Relaxed structures: GaAlN2

In GaAlN2, every N atom was replaced by P, As or Sb. Each began in the structure of GaAlN2, and the atoms and the lattice relaxed within its symmetry.

GaAlN2 (Cm), relaxed in PBEsol (VASP):
{"group": "Cm", "cell": {"a": 11.551, "b": 3.147, "c": 7.456, "beta": 104.95}, "sites": [["Al", "2a", 0.1108, 0, 0.2201], ["Al", "2a", 0.2208, 0.5, 0.9463], ["Al", "2a", 0.443, 0, 0.891], ["Ga", "2a", 0.0556, 0, 0.6138], ["Ga", "2a", 0.2773, 0.5, 0.5574], ["Ga", "2a", 0.389, 0, 0.2749], ["N", "2a", 0.0181, 0.5, 0.149], ["N", "2a", 0.0697, 0.5, 0.7703], ["N", "2a", 0.1794, 0, 0.4796], ["N", "2a", 0.2341, 0, 0.0924], ["N", "2a", 0.3484, 0.5, 0.8257], ["N", "2a", 0.4037, 0.5, 0.4294]]}

GaAlP2 (Cm), relaxed in PBEsol (VASP):
{"group": "Cm", "cell": {"a": 14.308, "b": 3.848, "c": 9.192, "beta": 105.8}, "sites": [["Al", "2a", 0.1109, 0, 0.2226], ["Al", "2a", 0.2224, 0.5, 0.9444], ["Al", "2a", 0.4442, 0, 0.8881], ["Ga", "2a", 0.0561, 0, 0.6106], ["Ga", "2a", 0.2781, 0.5, 0.5551], ["Ga", "2a", 0.3891, 0, 0.2784], ["P", "2a", 0.0133, 0.5, 0.1531], ["P", "2a", 0.0692, 0.5, 0.7632], ["P", "2a", 0.1809, 0, 0.4866], ["P", "2a", 0.2361, 0, 0.0981], ["P", "2a", 0.3468, 0.5, 0.8188], ["P", "2a", 0.403, 0.5, 0.4309]]}

GaAlAs2 (Cm), relaxed in PBEsol (VASP):
{"group": "Cm", "cell": {"a": 14.883, "b": 4.002, "c": 9.557, "beta": 105.83}, "sites": [["Al", "2a", 0.1109, 0, 0.2224], ["Al", "2a", 0.2225, 0.5, 0.9444], ["Al", "2a", 0.4442, 0, 0.8882], ["As", "2a", 0.0134, 0.5, 0.153], ["As", "2a", 0.0692, 0.5, 0.7636], ["As", "2a", 0.1808, 0, 0.4864], ["As", "2a", 0.2358, 0, 0.0976], ["As", "2a", 0.3471, 0.5, 0.8194], ["As", "2a", 0.4029, 0.5, 0.4308], ["Ga", "2a", 0.0561, 0, 0.6107], ["Ga", "2a", 0.2781, 0.5, 0.5555], ["Ga", "2a", 0.389, 0, 0.278]]}
